Relaxed structures: Fe6SnSi

In Fe6SnSi, one Fe atom in 24 (8-fold site) was replaced by Al, Mn or Cu. All runs used one cell of 32 atoms, in which the atoms and the lattice relaxed.

Fe6SnSi (P4/mmm), spin-polarized, relaxed in PBEsol:
{"group": "P4/mmm", "cell": {"a": 3.96, "c": 5.99}, "sites": [["Fe", "1a", 0, 0, 0], ["Fe", "1d", 0.5, 0.5, 0.5], ["Fe", "4i", 0, 0.5, 0.2277], ["Si", "1c", 0.5, 0.5, 0], ["Sn", "1b", 0, 0, 0.5]]}

Fe6SnSi (P4/mmm), spin-polarized, relaxed in r2SCAN (doubtful):
{"group": "P4/mmm", "cell": {"a": 3.872, "c": 6.73}, "sites": [["Fe", "1a", 0, 0, 0], ["Fe", "1d", 0.5, 0.5, 0.5], ["Fe", "4i", 0, 0.5, 0.2291], ["Si", "1c", 0.5, 0.5, 0], ["Sn", "1b", 0, 0, 0.5]]}

Al substituting for Fe (8-fold site) in Fe6SnSi (P4/mmm), 1 in 24, spin-polarized, relaxed in PBEsol:
{"group": "I4/mmm", "cell": {"a": 7.914, "c": 11.994}, "sites": [["Al", "2a", 0, 0, 0], ["Fe", "2b", 0, 0, 0.5], ["Fe", "4c", 0, 0.5, 0], ["Fe", "8f", 0.25, 0.25, 0.25], ["Fe", "16n", 0, 0.2505, 0.3863], ["Fe", "16n", 0, 0.2515, 0.1147], ["Si", "8h", 0.2499, 0.2499, 0], ["Sn", "4d", 0, 0.5, 0.25], ["Sn", "4e", 0, 0, 0.2507]]}

Mn substituting for Fe (8-fold site) in Fe6SnSi (P4/mmm), 1 in 24, spin-polarized, relaxed in PBEsol:
{"group": "I4/mmm", "cell": {"a": 7.945, "c": 11.887}, "sites": [["Fe", "2b", 0, 0, 0.5], ["Fe", "4c", 0, 0.5, 0], ["Fe", "8f", 0.25, 0.25, 0.25], ["Fe", "16n", 0, 0.2495, 0.3862], ["Fe", "16n", 0, 0.2506, 0.1138], ["Mn", "2a", 0, 0, 0], ["Si", "8h", 0.2485, 0.2485, 0], ["Sn", "4d", 0, 0.5, 0.25], ["Sn", "4e", 0, 0, 0.2488]]}

Cu substituting for Fe (8-fold site) in Fe6SnSi (P4/mmm), 1 in 24, spin-polarized, relaxed in PBEsol:
{"group": "I4/mmm", "cell": {"a": 7.927, "c": 11.981}, "sites": [["Cu", "2a", 0, 0, 0], ["Fe", "2b", 0, 0, 0.5], ["Fe", "4c", 0, 0.5, 0], ["Fe", "8f", 0.25, 0.25, 0.25], ["Fe", "16n", 0, 0.2494, 0.1131], ["Fe", "16n", 0, 0.2505, 0.3856], ["Si", "8h", 0.2471, 0.2471, 0.5], ["Sn", "4d", 0, 0.5, 0.25], ["Sn", "4e", 0, 0, 0.2508]]}
